Relaxed structures: SnGeS2

Shear strain was applied to SnGeS2 between [001] and [100]. The strain is the decrease of the right angle between them, in hundredths of a radian. Indices refer to the conventional cell of the ordered crystal (Pmn21). Only the atoms relaxed in the strained cells.

SnGeS2 (Pmn21), +1.8% shear strain between [001] and [100], relaxed in rev-vdW-DF2 (VASP):
{"group": "Pc", "cell": {"a": 3.85, "b": 10.894, "c": 5.737, "beta": 131.11}, "sites": [["Ge", "2a", 0.3673, 0.1215, 0.3654], ["S", "2a", 0.0187, 0.3957, 0.0262], ["S", "2a", 0.5067, 0.097, 0.0002], ["Sn", "2a", 0.1074, 0.3623, 0.6082]]}

SnGeS2 (Pmn21), +3.6% shear strain between [001] and [100], relaxed in rev-vdW-DF2 (VASP):
{"group": "Pc", "cell": {"a": 3.851, "b": 10.894, "c": 5.686, "beta": 130.54}, "sites": [["Ge", "2a", 0.3686, 0.1215, 0.3655], ["S", "2a", 0.0113, 0.396, 0.0258], ["S", "2a", 0.5125, 0.0969, 0.0002], ["Sn", "2a", 0.1076, 0.362, 0.6084]]}

SnGeS2 (Pmn21), +5.4% shear strain between [001] and [100], relaxed in rev-vdW-DF2 (VASP):
{"group": "Pc", "cell": {"a": 3.852, "b": 10.894, "c": 5.634, "beta": 129.96}, "sites": [["Ge", "2a", 0.3707, 0.1215, 0.3657], ["S", "2a", 0.003, 0.3965, 0.0252], ["S", "2a", 0.5195, 0.0968, 0.0005], ["Sn", "2a", 0.1068, 0.3616, 0.6086]]}
